Magnetic moments of CdNi3Mn4O12 (Im-3)

The starting structure is that of Mn7CdO12 (Im-3), with the Mn on one of its sites replaced by Ni.

VASP relaxed the atoms and the lattice in PBE+U, with PBE PAW potentials (O, Mn_pv, Ni_pv, Cd), a 520 eV cutoff, Gaussian smearing of 0.05 eV, U = 3.9 eV on Mn d, U = 6.2 eV on Ni d and 5×5×5 k-points along the computed cell's own vectors. r2SCAN was run once at that geometry, with no U, from the same starting spins. The spins are collinear and spin–orbit coupling is left out, so no moment has an orbital part. An atom's moment is the part within a sphere round it, so the atoms' moments needn't add up to the cell's. In a test, such moments on V to Ni lay typically 0.2 to 0.4 μB from measured ordered moments. In a test, a search of spin orders like the one below ended with antiparallel spins for three in four known antiferromagnets, and with parallel ones for seven in eight ferromagnets.

Computing times, on virtual CPUs of a shared server
Method | k-points | Work | Runs | Total CPU time
PBE+U (VASP) | 5×5×5 | 1 cell of 20 atoms, relaxed | 22 | 16 h
r2SCAN (VASP) | 5×5×5 | 1 cell of 20 atoms, fixed geometry | 1 | 27 min
A total includes any relaxation, mostly from another method's geometry, and further runs for band edges, spin states, other properties or references, whose cells and meshes can differ.

The PBE+U formation energy is against the pure elements, each relaxed by the same method but with no U on Mn or Ni. It includes the fitted corrections of Wang et al. (2021) that the Materials Project uses: −0.687 eV for each O, −1.668 eV for each Mn and −2.541 eV for each Ni. In a test on known compounds, such values lay typically 0.05 eV per atom from measured enthalpies, and over 0.18 in one case of ten. It doesn't show whether the crystal is stable against other compounds.

Net spin moment of the 20-atom cell: PBE+U gives 6.00 μB, r2SCAN gives 6.03 μB
Formation energy: PBE+U gives −1.519 eV/atom
Volume: PBE+U gives 9.84 Å³ per atom

In PBE+U the state given has antiparallel spins that don't cancel, and a gap at the computed k-points. Its spins started with sizes of 5 μB on Mn and 3 μB on Ni. The crystal was first relaxed from a start with parallel spins, and two other patterns of signs were then tried at that geometry. The lower lay 4 meV per atom of Mn or Ni below the first state, so it was relaxed in its turn and is the one given. The first had parallel spins, with a net moment of 18.00 μB for this cell. So small a difference leaves the true order open. The relaxation kept the symmetry of the atoms and their starting spins. Any distortions of under 0.02 Å were then averaged out.

The crystal is cubic, Im-3 (No. 204), with a = 7.327 Å. These and the sites are of the conventional cell, and the computed one has 20 atoms.

Element | Site | Position | Spin moment in PBE+U (μB) | Spin moment in r2SCAN (μB)
O | 24g | 0, 0.1876, 0.3027 | −0.09 | −0.04
Mn | 8c | 1/4, 1/4, 1/4 | 3.06 | 2.79
Ni | 6b | 0, 0, 1/2 | −1.76 | −1.61
Cd | 2a | 0, 0, 0 | 0.01 | 0.01